Relaxed structures: CsBrF2

In CsBrF2, a fraction x of the F atoms was replaced by Cl. Every composition used one cell of 8 atoms with 4 of these sites, and the atoms and the lattice relaxed.

Cs2Br2ClF3 (P3m1), relaxed in PBEsol (VASP):
{"group": "P3m1", "cell": {"a": 4.973, "c": 12.765}, "sites": [["Br", "1b", "1/3", "2/3", 0.2828], ["Br", "1c", "2/3", "1/3", 0.7403], ["Cl", "1b", "1/3", "2/3", 0.1004], ["Cs", "1a", 0, 0, 0.4958], ["Cs", "1a", 0, 0, 0.9523], ["F", "1b", "1/3", "2/3", 0.4423], ["F", "1c", "2/3", "1/3", 0.5881], ["F", "1c", "2/3", "1/3", 0.8979]]}

Cs2Br2ClF3 (P3m1), relaxed in r2SCAN (VASP):
{"group": "P3m1", "cell": {"a": 5.035, "c": 12.676}, "sites": [["Br", "1b", "1/3", "2/3", 0.287], ["Br", "1c", "2/3", "1/3", 0.7368], ["Cl", "1b", "1/3", "2/3", 0.1021], ["Cs", "1a", 0, 0, 0.4968], ["Cs", "1a", 0, 0, 0.9496], ["F", "1b", "1/3", "2/3", 0.4478], ["F", "1c", "2/3", "1/3", 0.5839], ["F", "1c", "2/3", "1/3", 0.896]]}

CsBrClF (P63mc), relaxed in PBEsol (VASP):
{"group": "P6_3mc", "cell": {"a": 5.034, "c": 13.693}, "sites": [["Br", "2b", "1/3", "2/3", 0.2699], ["Cl", "2b", "1/3", "2/3", 0.1017], ["Cs", "2a", 0, 0, 0.4573], ["F", "2b", "1/3", "2/3", 0.4211]]}

CsBrClF (P63mc), relaxed in r2SCAN (VASP):
{"group": "P6_3mc", "cell": {"a": 5.068, "c": 13.846}, "sites": [["Br", "2b", "1/3", "2/3", 0.2703], ["Cl", "2b", "1/3", "2/3", 0.1034], ["Cs", "2a", 0, 0, 0.4556], ["F", "2b", "1/3", "2/3", 0.4208]]}

Cs2Br2Cl3F (P3m1), relaxed in PBEsol (VASP):
{"group": "P3m1", "cell": {"a": 5.354, "c": 14.114}, "sites": [["Br", "1a", 0, 0, 0.7199], ["Br", "1c", "2/3", "1/3", 0.2617], ["Cl", "1a", 0, 0, 0.8866], ["Cl", "1c", "2/3", "1/3", 0.0895], ["Cl", "1c", "2/3", "1/3", 0.4284], ["Cs", "1b", "1/3", "2/3", 0.5382], ["Cs", "1b", "1/3", "2/3", 0.9984], ["F", "1a", 0, 0, 0.5773]]}

Cs2Br2Cl3F (P3m1), relaxed in r2SCAN (VASP):
{"group": "P3m1", "cell": {"a": 5.435, "c": 14.151}, "sites": [["Br", "1a", 0, 0, 0.7174], ["Br", "1c", "2/3", "1/3", 0.2634], ["Cl", "1a", 0, 0, 0.8848], ["Cl", "1c", "2/3", "1/3", 0.0899], ["Cl", "1c", "2/3", "1/3", 0.4303], ["Cs", "1b", "1/3", "2/3", 0.5401], ["Cs", "1b", "1/3", "2/3", 0.9988], ["F", "1a", 0, 0, 0.5752]]}

CsBrCl2 (P63/mmc), relaxed in HSE06 (VASP):
{"group": "P6_3/mmc", "cell": {"a": 5.713, "c": 14.721}, "sites": [["Br", "2c", "1/3", "2/3", 0.25], ["Cl", "4f", "1/3", "2/3", 0.0879], ["Cs", "2a", 0, 0, 0]]}

CsBrCl2 (P63/mmc), relaxed in PBEsol (VASP):
{"group": "P6_3/mmc", "cell": {"a": 5.645, "c": 14.283}, "sites": [["Br", "2c", "1/3", "2/3", 0.25], ["Cl", "4f", "1/3", "2/3", 0.0823], ["Cs", "2a", 0, 0, 0]]}
